Relaxed structures: Co4PtNiAl2

In Co4PtNiAl2, one Al atom in 8 was replaced by Zn, Ge or Sn. All runs used one cell of 32 atoms, in which the atoms and the lattice relaxed.

Co4PtNiAl2 (C2/m), spin-polarized, relaxed in PBEsol:
{"group": "C2/m", "cell": {"a": 8.126, "b": 3.587, "c": 7.11, "beta": 115.92}, "sites": [["Al", "4i", 0.004, 0, 0.7441], ["Co", "4i", 0.2461, 0.5, 0.8636], ["Co", "4i", 0.247, 0, 0.6157], ["Ni", "2d", 0, 0.5, 0.5], ["Pt", "2b", 0, 0.5, 0]]}

Zn substituting for Al in Co4PtNiAl2 (C2/m), 1 in 8, spin-polarized, relaxed in PBEsol:
32
Lattice="0 7.1605 0 3.1837 3.5802 -6.3477 -8.147 0 -0.1174" pbc="T T T"
Pt -4.967 5.361 -6.455
Pt -4.967 8.96 -6.455
Co -3.323 3.58 -5.564
Co -3.332 7.16 -5.587
Co 0.74 5.371 -5.507
Co 0.74 8.95 -5.507
Al -1.738 5.372 -4.779
Al -1.738 8.949 -4.779
Al 2.342 3.58 -4.731
Al 2.335 7.16 -4.719
Co -4.125 5.371 -3.992
Co -4.125 8.95 -3.992
Co -0.049 3.58 -3.948
Co -0.057 7.16 -3.932
Ni -6.553 5.374 -3.294
Ni -6.553 8.947 -3.294
Ni -2.483 3.58 -3.23
Ni -2.484 7.16 -3.238
Co -0.833 1.795 -2.464
Co -4.911 3.58 -2.53
Co -0.833 5.365 -2.464
Co -4.911 7.16 -2.525
Zn -7.303 3.58 -1.76
Al -3.224 1.791 -1.682
Al -3.224 5.37 -1.682
Al -7.298 7.16 -1.739
Co -5.713 1.797 -0.954
Co -5.713 5.364 -0.954
Co -1.623 3.58 -0.894
Co -1.636 7.16 -0.905
Pt -4.069 3.58 -0.06
Pt -4.078 7.16 -0.06

Ge substituting for Al in Co4PtNiAl2 (C2/m), 1 in 8, spin-polarized, relaxed in PBEsol:
32
Lattice="0 7.2015 0 3.2047 3.6007 -6.392 -8.0665 0 -0.0509" pbc="T T T"
Pt 3.193 5.382 -6.369
Pt 3.193 9.021 -6.369
Co -3.245 3.601 -5.552
Co -3.252 7.201 -5.569
Co 0.776 5.398 -5.534
Co 0.776 9.005 -5.534
Al 2.356 3.601 -4.767
Al -1.676 5.404 -4.781
Al 2.352 7.201 -4.759
Al -1.676 8.999 -4.781
Co -4.046 5.405 -3.968
Co -4.046 8.998 -3.968
Co -0.009 3.601 -3.948
Co -0.021 7.201 -3.944
Ni -2.429 3.601 -3.219
Ni 1.608 5.416 -3.208
Ni -2.43 7.201 -3.223
Ni 1.608 8.987 -3.208
Co -0.805 1.798 -2.46
Co -4.839 3.601 -2.509
Co -0.805 5.404 -2.46
Co -4.845 7.201 -2.489
Al -3.186 1.805 -1.656
Ge -7.196 3.601 -1.722
Al -3.186 5.397 -1.656
Al -7.214 7.201 -1.678
Co -5.666 1.815 -0.911
Co -1.59 3.601 -0.884
Co -5.666 5.386 -0.911
Co -1.62 7.201 -0.893
Pt -4.025 3.601 -0.029
Pt -4.047 7.201 -0.027

Sn substituting for Al in Co4PtNiAl2 (C2/m), 1 in 8, spin-polarized, relaxed in PBEsol:
32
Lattice="0 7.2341 0 3.2191 3.6171 -6.4197 -8.1235 0 -0.0616" pbc="T T T"
Pt -4.931 5.358 -6.425
Pt -4.931 9.11 -6.425
Co -3.259 3.617 -5.572
Co 0.762 5.441 -5.565
Co 0.762 9.027 -5.565
Co -3.296 7.234 -5.549
Al 2.339 3.617 -4.751
Al -1.693 5.432 -4.809
Al 2.382 7.234 -4.808
Al -1.693 9.036 -4.809
Co -0.033 3.617 -4.041
Co -4.066 5.423 -3.989
Co -0.03 7.234 -3.982
Co -4.066 9.046 -3.989
Ni -6.49 5.494 -3.317
Ni -6.49 8.974 -3.317
Ni -2.415 3.617 -3.234
Ni -2.458 7.234 -3.234
Co -4.805 3.617 -2.558
Co -0.84 1.761 -2.482
Co -0.84 5.474 -2.482
Co -4.873 7.234 -2.518
Al -3.209 1.818 -1.665
Sn -7.253 3.617 -1.729
Al -3.209 5.416 -1.665
Al -7.281 7.234 -1.706
Co -5.681 1.749 -0.904
Co -1.65 3.617 -0.851
Co -5.681 5.485 -0.904
Co -1.643 7.234 -0.9
Pt -4.093 3.617 -0.039
Pt -4.054 7.234 -0.041
